Relaxed structures: SrMgZnSi2

The Mg and Zn atoms of SrMgZnSi2 were arranged in different patterns on the sites that they share. All patterns used one cell of 20 atoms with 8 of these sites, and the atoms and the lattice relaxed.

SrMgZnSi2 (I-4m2), relaxed in PBEsol (VASP):
{"group": "I-4m2", "cell": {"a": 4.35, "c": 10.677}, "sites": [["Mg", "2d", 0, 0.5, 0.75], ["Si", "4e", 0, 0, 0.3879], ["Sr", "2a", 0, 0, 0], ["Zn", "2c", 0, 0.5, 0.25]]}

SrMgZnSi2 (P42/mmc), relaxed in r2SCAN (VASP):
{"group": "P4_2/mmc", "cell": {"a": 4.383, "c": 10.766}, "sites": [["Mg", "2e", 0, 0, 0.25], ["Si", "4i", 0, 0.5, 0.3874], ["Sr", "2c", 0, 0.5, 0], ["Zn", "2f", 0.5, 0.5, 0.25]]}

SrMgZnSi2 (I-4), relaxed in PBEsol (VASP):
{"group": "I-4", "cell": {"a": 6.192, "c": 21.122}, "sites": [["Mg", "2b", 0, 0, 0.5], ["Mg", "2c", 0, 0.5, 0.25], ["Mg", "4e", 0, 0, 0.2509], ["Si", "8g", 0.2412, 0.2448, 0.9353], ["Si", "8g", 0.2431, 0.2538, 0.822], ["Sr", "8g", 0.2482, 0.7504, 0.8803], ["Zn", "2a", 0, 0, 0], ["Zn", "2d", 0, 0.5, 0.75], ["Zn", "4f", 0, 0.5, 0.0006]]}

SrMgZnSi2 (P4/nmm), relaxed in r2SCAN (VASP):
{"group": "P4/nmm", "origin": 2, "cell": {"a": 4.425, "c": 10.572}, "sites": [["Mg", "2b", 0.25, 0.75, 0.5], ["Si", "2c", 0.25, 0.25, 0.6486], ["Si", "2c", 0.25, 0.25, 0.8759], ["Sr", "2c", 0.25, 0.25, 0.23], ["Zn", "2a", 0.25, 0.75, 0]]}

SrMgZnSi2 (P4/nmm), relaxed in PBEsol (VASP):
{"group": "P4/nmm", "origin": 2, "cell": {"a": 4.385, "c": 10.55}, "sites": [["Mg", "2b", 0.25, 0.75, 0.5], ["Si", "2c", 0.25, 0.25, 0.6502], ["Si", "2c", 0.25, 0.25, 0.8767], ["Sr", "2c", 0.25, 0.25, 0.2303], ["Zn", "2a", 0.25, 0.75, 0]]}
